Tetragonal NaTiO3 from first principles

NaTiO3 was built from KTiO3 (P4mm) by replacing K by Na.

Structure relaxed by r2SCAN in the program VASP. Relaxed separately: PBEsol (Quantum ESPRESSO) and PBE (GPAW).

Computing times, on virtual CPUs of a shared server
Method | k-points | One run
r2SCAN (VASP) | 10×10×6 | not given
r2SCAN (GPAW) | 10×10×6 | 2.4 min on 8 CPUs
PBEsol (Quantum ESPRESSO) | 10×10×6 | not given
PBE (GPAW) | 10×10×6 | 2.5 min on 2 CPUs
r2SCAN+rVV10 (VASP) | 10×10×6 | not given
One run is the wall time to compute the 5-atom cell from scratch, at fixed geometry with those k-points, plus any analysis of its bands, orbitals and charges, which differs between methods.

A machine-learned potential finds that this structure, once disturbed, distorts and gains at least 109 meV per atom. The density of states is a broadened average over interpolated bands, and can be 20% or more from the value at the Fermi level itself.

Method | Formation energy (eV/atom) | Volume per atom (Å³) | Density of states at E_F (states/eV per atom) | Highest phonon at Γ (cm⁻¹)
r2SCAN | −2.385 | 13.03 | 0.58 | n/a
PBEsol | −2.228 | 13.05 | 0.58 | 772
PBE | −2.161 | 13.65 | 0.60 | n/a

It has no band gap in r2SCAN, and the states at the Fermi level are mainly O p. Local-orbital PBE in the program CP2K has no result, as it failed a test of convergence. The machine-learned potential MACE-MPA-0 has no result, as it relaxes the crystal to another structure.

At 0 K, PBEsol finds no imaginary vibration at the zone centre.

The crystal is tetragonal (P4mm). Its primitive cell in extended XYZ format, in Å:
5
Lattice="3.599 0 0 0 3.599 0 0 0 5.0299" pbc="T T T"
O 1.8 0 3.178
O 0 1.8 3.178
O 0 0 0.784
Na 1.8 1.8 4.92
Ti 0 0 2.513